Relaxed structures: Ca2N

The amount of C in Ca2N was varied, by putting it in place of one N atom in cells of 36, 21 and 12 atoms. In each cell the atoms and the lattice relaxed.

Ca2N (R-3m), relaxed in optB88-vdW (CP2K):
{"group": "R-3m", "cell": {"a": 3.604, "c": 19.053}, "sites": [["Ca", "6c", 0, 0, 0.2673], ["N", "3a", 0, 0, 0]]}

C substituting for N in Ca2N (R-3m), 8.33% C, relaxed in r2SCAN (VASP):
{"group": "C2/m", "cell": {"a": 16.64, "b": 10.879, "c": 12.556, "beta": 129.02}, "sites": [["C", "2a", 0, 0, 0], ["Ca", "4i", 0.0959, 0.5, 0.1633], ["Ca", "4i", 0.0961, 0, 0.4134], ["Ca", "4i", 0.0963, 0.5, 0.664], ["Ca", "4i", 0.0966, 0, 0.9096], ["Ca", "8j", 0.0956, 0.334, 0.4135], ["Ca", "8j", 0.0959, 0.1671, 0.6625], ["Ca", "8j", 0.096, 0.3326, 0.9139], ["Ca", "8j", 0.0966, 0.1703, 0.166], ["N", "2c", 0, 0, 0.5], ["N", "4g", 0, 0.3369, 0], ["N", "4h", 0, 0.3349, 0.5], ["N", "4i", 0.0016, 0.5, 0.7509], ["N", "8j", 0.0001, 0.169, 0.254]]}

C substituting for N in Ca2N (R-3m), 8.33% C, relaxed in optB88-vdW (CP2K):
{"group": "C2/m", "cell": {"a": 16.492, "b": 10.879, "c": 12.559, "beta": 129.51}, "sites": [["C", "2a", 0, 0, 0], ["Ca", "4i", 0.0981, 0.5, 0.1652], ["Ca", "4i", 0.0985, 0, 0.9113], ["Ca", "4i", 0.0986, 0.5, 0.6659], ["Ca", "4i", 0.0986, 0, 0.4158], ["Ca", "8j", 0.0979, 0.334, 0.4154], ["Ca", "8j", 0.0981, 0.167, 0.6646], ["Ca", "8j", 0.0983, 0.3326, 0.9159], ["Ca", "8j", 0.0987, 0.1702, 0.1678], ["N", "2c", 0, 0, 0.5], ["N", "4g", 0, 0.3363, 0], ["N", "4h", 0, 0.3348, 0.5], ["N", "4i", 0.0018, 0.5, 0.7512], ["N", "8j", 0.0002, 0.1687, 0.2537]]}

C substituting for N in Ca2N (R-3m), 14.3% C, relaxed in r2SCAN (VASP):
{"group": "R-3", "cell": {"a": 9.634, "c": 19.479}, "sites": [["C", "3a", 0, 0, 0], ["Ca", "6c", 0, 0, 0.2692], ["Ca", "18f", 0.0454, 0.2366, 0.3965], ["Ca", "18f", 0.0484, 0.2435, 0.9363], ["N", "18f", 0.0435, 0.2332, 0.6672]]}

C substituting for N in Ca2N (R-3m), 14.3% C, relaxed in optB88-vdW (CP2K):
{"group": "R-3", "cell": {"a": 9.634, "c": 19.115}, "sites": [["C", "3a", 0, 0, 0], ["Ca", "6c", 0, 0, 0.2676], ["Ca", "18f", 0.0456, 0.2365, 0.3982], ["Ca", "18f", 0.0483, 0.2433, 0.9347], ["N", "18f", 0.0439, 0.2337, 0.6674]]}

C substituting for N in Ca2N (R-3m), 25% C, relaxed in r2SCAN (VASP):
{"group": "R-3m", "cell": {"a": 7.353, "c": 19.493}, "sites": [["C", "3a", 0, 0, 0], ["Ca", "6c", 0, 0, 0.2709], ["Ca", "18h", 0.0051, 0.5026, 0.2702], ["N", "9e", 0, 0.5, 0]]}

C substituting for N in Ca2N (R-3m), 25% C, relaxed in PBEsol (Quantum ESPRESSO):
{"group": "R-3m", "cell": {"a": 7.254, "c": 19.226}, "sites": [["C", "3a", 0, 0, 0], ["Ca", "6c", 0, 0, 0.2704], ["Ca", "18h", 0.0047, 0.5023, 0.2695], ["N", "9e", 0, 0.5, 0]]}

C substituting for N in Ca2N (R-3m), 25% C, relaxed in optB88-vdW (CP2K):
{"group": "R-3m", "cell": {"a": 7.347, "c": 19.074}, "sites": [["C", "3a", 0, 0, 0], ["Ca", "6c", 0, 0, 0.2689], ["Ca", "18h", 0.005, 0.5025, 0.2683], ["N", "9e", 0, 0.5, 0]]}
